Orthorhombic Sn2H3Br from first principles

This crystal was modelled from Sn2F3I (Cmcm) by replacing I by Br, then replacing F by H.

How was it computed?
Our DFT code relaxed the cell in r2SCAN+rVV10, with our DFT code's soft PAW datasets, plane waves to 500 eV, Gaussian smearing of 0.02 eV. That geometry also served for the hybrid HSE06 (VASP). A copy was also relaxed with rVV10 (our DFT code).

Computing times, on virtual CPUs of a shared AMD EPYC server
Method | k-points | One run
r2SCAN+rVV10 (our DFT code) | 6×6×3 | 41 s on 1 CPU
rVV10 (our DFT code) | 6×6×3 | 28 s on 1 CPU
r2SCANh (our DFT code) | 3×3×2 | 52 s on 1 CPU
HSE06 (VASP) | 3×3×2 | not given
One run is the wall time to compute the 12-atom cell from scratch, at fixed geometry with those k-points, plus any analysis of its bands, orbitals and charges, which differs between methods.

A machine-learned potential finds that this structure, once disturbed, distorts and gains at least 16 meV per atom. The formation energy's elemental references include the Br2 molecule.

Where are the atoms?
The crystal is orthorhombic, Cmcm (No. 63), with a = 4.056 Å, b = 13.007 Å, c = 8.234 Å. Its sites are H 4c (0, 0.2016, 3/4), 8f (0, 0.2932, 0.039); Sn 8f (0, 0.1414, 0.532); Br 4c (0, 0.5023, 1/4). Sn has 4 Br at 3.29 to 3.57 and 4 H at 1.96 to 2.20 Å.

What does the calculation predict?
Property | r2SCAN+rVV10 | HSE06 | rVV10
Band gap (eV) | 0.83 | 1.09 | 0.83
Formation energy (eV/atom) | 0.008 | n/a | −0.054
Volume per atom (Å³) | 18.10 | n/a | 18.88
Harmonic-mean electron mass (m_e) | n/a | n/a | 0.288
Harmonic-mean hole mass (m_e) | 0.19 | n/a | 0.24
Highest TO phonon at Γ (cm⁻¹) | 1338 | n/a | 1248

In r2SCAN+rVV10 the gap is indirect; the valence edge is mainly Sn s, Sn p and Br p; the conduction edge is mainly Sn p. Local-orbital LDA in the program SIESTA disagrees on the band gap, giving 0.23 eV.

What is known of its stability?
At 0 K, r2SCAN+rVV10 finds it unstable, with imaginary vibration at the zone centre (down to 426i cm⁻¹).